Relaxed structures: GdSc2ZnN

Hydrostatic pressure was applied to GdSc2ZnN. The atoms and the lattice relaxed at each pressure.

GdSc2ZnN (P4/mmm), spin-polarized, unstable to distortion according to a learned potential, relaxed in TM (VASP):
{"group": "P4/mmm", "cell": {"a": 4.413, "c": 4.76}, "sites": [["Gd", "1a", 0, 0, 0], ["N", "1b", 0, 0, 0.5], ["Sc", "2e", 0, 0.5, 0.5], ["Zn", "1c", 0.5, 0.5, 0]]}

GdSc2ZnN (P4/mmm), at 2.5 GPa, spin-polarized, relaxed in PBEsol (our DFT code):
{"group": "P4/mmm", "cell": {"a": 4.348, "c": 4.696}, "sites": [["Gd", "1a", 0, 0, 0], ["N", "1b", 0, 0, 0.5], ["Sc", "2e", 0, 0.5, 0.5], ["Zn", "1c", 0.5, 0.5, 0]]}

GdSc2ZnN (P4/mmm), at 2.5 GPa, spin-polarized, relaxed in HSE06 (our DFT code):
{"group": "P4/mmm", "cell": {"a": 4.399, "c": 4.762}, "sites": [["Gd", "1a", 0, 0, 0], ["N", "1b", 0, 0, 0.5], ["Sc", "2e", 0, 0.5, 0.5], ["Zn", "1c", 0.5, 0.5, 0]]}

GdSc2ZnN (P4/mmm), at 5 GPa, spin-polarized, relaxed in PBEsol (our DFT code):
{"group": "P4/mmm", "cell": {"a": 4.317, "c": 4.66}, "sites": [["Gd", "1a", 0, 0, 0], ["N", "1b", 0, 0, 0.5], ["Sc", "2e", 0, 0.5, 0.5], ["Zn", "1c", 0.5, 0.5, 0]]}

GdSc2ZnN (P4/mmm), at 5 GPa, spin-polarized, relaxed in HSE06 (our DFT code):
{"group": "P4/mmm", "cell": {"a": 4.367, "c": 4.726}, "sites": [["Gd", "1a", 0, 0, 0], ["N", "1b", 0, 0, 0.5], ["Sc", "2e", 0, 0.5, 0.5], ["Zn", "1c", 0.5, 0.5, 0]]}

GdSc2ZnN (P4/mmm), at 7.5 GPa, spin-polarized, relaxed in PBEsol (our DFT code):
{"group": "P4/mmm", "cell": {"a": 4.289, "c": 4.627}, "sites": [["Gd", "1a", 0, 0, 0], ["N", "1b", 0, 0, 0.5], ["Sc", "2e", 0, 0.5, 0.5], ["Zn", "1c", 0.5, 0.5, 0]]}

GdSc2ZnN (P4/mmm), at 7.5 GPa, spin-polarized, relaxed in HSE06 (our DFT code):
{"group": "P4/mmm", "cell": {"a": 4.337, "c": 4.693}, "sites": [["Gd", "1a", 0, 0, 0], ["N", "1b", 0, 0, 0.5], ["Sc", "2e", 0, 0.5, 0.5], ["Zn", "1c", 0.5, 0.5, 0]]}

GdSc2ZnN (P4/mmm), at 10 GPa, spin-polarized, relaxed in PBEsol (our DFT code):
{"group": "P4/mmm", "cell": {"a": 4.262, "c": 4.597}, "sites": [["Gd", "1a", 0, 0, 0], ["N", "1b", 0, 0, 0.5], ["Sc", "2e", 0, 0.5, 0.5], ["Zn", "1c", 0.5, 0.5, 0]]}

GdSc2ZnN (P4/mmm), at 10 GPa, spin-polarized, relaxed in TM (VASP):
{"group": "P4/mmm", "cell": {"a": 4.296, "c": 4.619}, "sites": [["Gd", "1a", 0, 0, 0], ["N", "1b", 0, 0, 0.5], ["Sc", "2e", 0, 0.5, 0.5], ["Zn", "1c", 0.5, 0.5, 0]]}

GdSc2ZnN (P4/mmm), at 10 GPa, spin-polarized, relaxed in HSE06 (our DFT code):
{"group": "P4/mmm", "cell": {"a": 4.31, "c": 4.663}, "sites": [["Gd", "1a", 0, 0, 0], ["N", "1b", 0, 0, 0.5], ["Sc", "2e", 0, 0.5, 0.5], ["Zn", "1c", 0.5, 0.5, 0]]}
